Ta2AuAg (Pmma)

This crystal was derived from Zr2AuAg (Pmma) by replacing Zr by Ta.

How was it computed?
The geometry is from r2SCAN (VASP, 450 eV cutoff) under symmetry constraints. Values from PBEsol (VASP) and the machine-learned potential PET-OMAD-S follow a separate relaxation.

Computing times, on virtual CPUs of a shared AMD EPYC server
Method | k-points | One run
r2SCAN (VASP) | 8×8×6 | not given
r2SCAN (GPAW) | 8×8×6 | 7 min on 8 CPUs
PBEsol (VASP) | 8×8×6 | not given
MS-PBEl (VASP) | 8×8×6 | not given
PET-OMAD-S | n/a | under 1 s on 1 CPU
One run is the wall time to compute the 8-atom cell from scratch, at fixed geometry with those k-points, plus any analysis of its bands, orbitals and charges, which differs between methods.

A machine-learned potential finds that this structure, once disturbed, distorts and gains at least 21 meV per atom. The density of states is a broadened average over interpolated bands, and can be 20% or more from the value at the Fermi level itself.

Where are the atoms?
data_Ta2AuAg
_symmetry_space_group_name_H-M 'Pmma'
_symmetry_Int_Tables_number 51
_cell_length_a 4.814
_cell_length_b 4.819
_cell_length_c 6.078
_cell_angle_alpha 90
_cell_angle_beta 90
_cell_angle_gamma 90
loop_
_atom_site_label
_atom_site_fract_x
_atom_site_fract_y
_atom_site_fract_z
Ta1 0.25 0 0.1098
Ta2 0.75 0.5 0.1326
Ag1 0.25 0 0.6138
Au1 0.25 0.5 0.3726

What is known of its stability?
At 0 K, PET-OMAD-S finds a vibration that is very soft or unstable. In r2SCAN it is unstable against its elements.

What does the calculation predict?
Property | r2SCAN | PBEsol | PET-OMAD-S
Formation energy (eV/atom) | 0.099 | 0.073 | 0.049
Volume per atom (Å³) | 17.63 | 17.22 | 17.17
Density of states at E_F (states/eV per atom) | 0.82 | 0.88 | n/a

It has no band gap in r2SCAN, and the states at the Fermi level are mainly Ta d. The force field EAM has no result, as it relaxes the crystal to another structure.